Relaxed structures: TiWSi4

In TiWSi4, every Ti atom was replaced by V, Zr, Nb or Hf. Each began in the structure of TiWSi4, and the atoms and the lattice relaxed within its symmetry.

ZrWSi4 (Amm2), held on the lattice of TiWSi4, relaxed in PBE (VASP):
{"group": "Amm2", "cell": {"a": 3.895, "b": 3.382, "c": 12.912}, "sites": [["Si", "2a", 0, 0, 0.2509], ["Si", "2a", 0, 0, 0.5521], ["Si", "2b", 0.5, 0, 0.4298], ["Si", "2b", 0.5, 0, 0.767], ["W", "2a", 0, 0, 0.8987], ["Zr", "2b", 0.5, 0, 0.1016]]}
